BaLa3Pd (Pm-3m)

BaLa3Pd was modelled from BaSr3Pd (Pm-3m) by replacing Sr by La.

We optimised the atoms and lattice with plane-wave r2SCAN in our DFT code, keeping the symmetry. For comparison we relaxed it with PBEsol (our DFT code).

Computing times, on virtual CPUs of a shared AMD EPYC server
Method | k-points | One run
r2SCAN (our DFT code) | 6×6×6 | 33 s on 1 CPU
PBEsol (our DFT code) | 6×6×6 | 15 s on 1 CPU
TPSS (VASP) | 6×6×6 | not given
mBEEF (VASP) | 6×6×6 | not given
HSE06 (our DFT code) | 5×5×5 | 47 s on 2 CPUs
One run is the wall time to compute the 5-atom cell from scratch, at fixed geometry with those k-points, plus any analysis of its bands, orbitals and charges, which differs between methods.

The plasma energy is the unscreened one, from the bands' slopes on the Fermi surface, which was sampled on a fine grid of its own, and not on the k-mesh. It is not the plasmon's energy, which is shifted by transitions between bands. Among metals that have been measured, Drude fits to optical data mostly come within 10% of such values for simple and noble metals. They are up to about 40% lower for transition metals and their compounds, and lower still for strongly correlated ones. The product ρλ of resistivity and mean free path follows from the Fermi surface alone, which was sampled on a fine grid of its own, and not on the k-mesh. It assumes one mean free path λ for all electrons, and gives neither ρ nor λ by itself. The smaller it is, the less resistivity a thin film's or wire's surfaces add. As a guide to real films it is rough: among metals that have been measured, fits to resistivity against thickness match it for some, and are larger for most, at times tenfold.

The crystal is cubic (Pm-3m). Its primitive cell in fractional coordinates:
a, b, c = 5.909, 5.909, 5.909 Å; α, β, γ = 90°, 90°, 90°
La 0 0.5 0.5
La 0.5 0 0.5
La 0.5 0.5 0
Pd 0.5 0.5 0.5
Ba 0 0 0

Property | r2SCAN | PBEsol
Formation energy (eV/atom) | −0.159 | −0.091
Volume per atom (Å³) | 41.26 | 38.83
Drude plasma energy (mean over directions), in eV | 2.91 | n/a
Resistivity times mean free path, ρλ (mean over directions), in 10⁻¹⁶ Ω m² | 12.7 | n/a

It has no band gap in r2SCAN, and the states at the Fermi level are mainly La d. It has none in HSE06 either. LDA in the program GPAW has no result, as it didn't converge within the allowed steps.

At 0 K, PBEsol finds it unstable, with imaginary vibration at the zone centre (down to 44i cm⁻¹).